Computed properties of Ga2Al5P4Bi3 (R3m)

Ga2Al5P4Bi3 was built from Ga2Al5P4Sb3 (R3m; itself made from AlP by substitution) by replacing Sb by Bi.

How was it computed?
r2SCAN: meta-GGA DFT (our DFT code), gave the structure
PBEsol: plane-wave DFT (our DFT code), relaxed for itself
SevenNet-l3i5: machine-learned potential, relaxed for itself

Computing times, on virtual CPUs of a shared AMD EPYC server
Method | k-points | One run
r2SCAN (our DFT code) | 9×9×9 | 5 min on 2 CPUs
r2SCAN (VASP) | 9×9×9 | not given
PBEsol (our DFT code) | 9×9×9 | 3.8 min on 1 CPU
r2SCAN+SOC (our DFT code) | 9×9×9 | 2.5 min on 6 CPUs
HSE06 (our DFT code) | 9×9×9 | 2.9 min on 16 CPUs
SevenNet-l3i5 | n/a | under 1 s on 1 CPU
One run is the wall time to compute the 14-atom cell from scratch, at fixed geometry with those k-points, plus any analysis of its bands, orbitals and charges, which differs between methods.

The formation energy's elemental references include orthorhombic P. The density of states is a broadened average over interpolated bands, and can be 20% or more from the value at the Fermi level itself.

Where are the atoms?
data_Ga2Al5P4Bi3
_symmetry_space_group_name_H-M 'R3m'
_symmetry_Int_Tables_number 160
_cell_length_a 4.122
_cell_length_b 4.122
_cell_length_c 71.34
_cell_angle_alpha 90
_cell_angle_beta 90
_cell_angle_gamma 120
loop_
_atom_site_label
_atom_site_fract_x
_atom_site_fract_y
_atom_site_fract_z
Al1 0 0 0.7172
Al2 0 0 0.4269
Al3 0 0 0.1364
Al4 0 0 0.8571
Al5 0 0 0.2871
P1 0 0 0.684
P2 0 0 0.3935
P3 0 0 0.1032
P4 0 0 0.5333
Ga1 0 0 0.0077
Ga2 0 0 0.5664
Bi1 0 0 0.8189
Bi2 0 0 0.2488
Bi3 0 0 0.9695

What does the calculation predict?
Formation energy (eV/atom): r2SCAN gives −0.267, PBEsol gives −0.149, SevenNet-l3i5 gives −0.223
Volume per atom (Å³): r2SCAN gives 24.99, PBEsol gives 24.75, SevenNet-l3i5 gives 25.39
Bulk modulus (GPa): SevenNet-l3i5 gives 57
Density of states within 0.4 eV of E_F (states/eV per atom): r2SCAN gives 0.08, PBEsol gives 0.14

It has no band gap in r2SCAN. It has none in HSE06 either.

What is known of its stability?
At 0 K, SevenNet-l3i5 finds no imaginary vibration in a supercell of 56 atoms.